Crystal record: In2AlGaSSe3 (Pm)

In2AlGaSSe3 was derived from In2Ga2SSe3 (Pm; itself made from InSe by substitution) by replacing 50% of the Ga by Al in an ordered pattern.

Method
We optimised the atoms and lattice with plane-wave r2SCAN+D3(BJ) in VASP, keeping the symmetry. For comparison we relaxed it with the hybrid HSE06+D3(BJ) (VASP) and rev-vdW-DF2 (VASP).

Computing times, on virtual CPUs of a shared Intel Xeon server
Method | k-points | One run
r2SCAN+D3(BJ) (VASP) | 4×6×3 | not given
r2SCAN+D3(BJ) (GPAW) | 4×6×3 | 4.3 min on 4 CPUs
rev-vdW-DF2 (VASP) | 4×6×3 | not given
mTASK (VASP) | 4×6×3 | not given
r2SCAN+D3(BJ) (GPAW, second run) | 4×6×3 | 5.4 min on 2 CPUs
DD-r2SCANH (VASP) | 2×4×2 | not given
HSE06+D3(BJ) (VASP) | 3×4×2 | not given
One run is the wall time to compute the 8-atom cell from scratch, at fixed geometry with those k-points, plus any analysis of its bands, orbitals and charges, which differs between methods. One run of DD-r2SCANH (VASP) leaves out the run for its permittivity. Semilocal runs correct the energies, forces and stresses of HSE06+D3(BJ) (VASP) for a coarse k-mesh, and a single run's time leaves them out.

The formation energy's elemental references include the S8 molecule. HSE06+D3(BJ) (VASP): In tests on layered crystals, this functional made a layer's own lattice about 1% too small, and put the layers about 3% too close. The HSE06+D3(BJ) k-mesh is coarse, which can put its gap about 0.05 eV off.

Structure
The crystal is monoclinic (Pm). Its primitive cell in POSCAR format:
In2AlGaSSe3
1.0
6.6413 0 0.0019
0 3.8066 0
-2.1811 0 8.2579
S Al Ga Se In
1 1 1 3 2
Direct
0.1206 0.5 0.8774
0.9962 0 0.9775
0.6081 0.5 0.349
0.6265 0 0.8573
0.821 0 0.4738
0.3262 0.5 0.4793
0.1046 0 0.3008
0.5123 0.5 0.0312

Properties
Property | r2SCAN+D3(BJ) | HSE06+D3(BJ) | rev-vdW-DF2
Band gap (eV) | 1.32 | 1.59 | 0.73
Formation energy (eV/atom) | −0.745 | −0.704 | −0.614
Volume per atom (Å³) | 26.10 | 24.89 | 26.38
Bulk modulus (GPa) | 28 | n/a | 27
Harmonic-mean electron mass (m_e) | 0.233 | n/a | 0.148
Harmonic-mean hole mass (m_e) | 0.37 | n/a | 0.26

In r2SCAN+D3(BJ) the gap is direct. mTASK in the program VASP disagrees on the band gap, giving 2.27 eV.

Stability
At 0 K, rev-vdW-DF2 finds no imaginary vibration at the zone centre. Its r2SCAN+D3(BJ) energy of mixing from In2Ga2SSe3 and In2Al2SSe3 in the Pm structure is −6 meV/atom.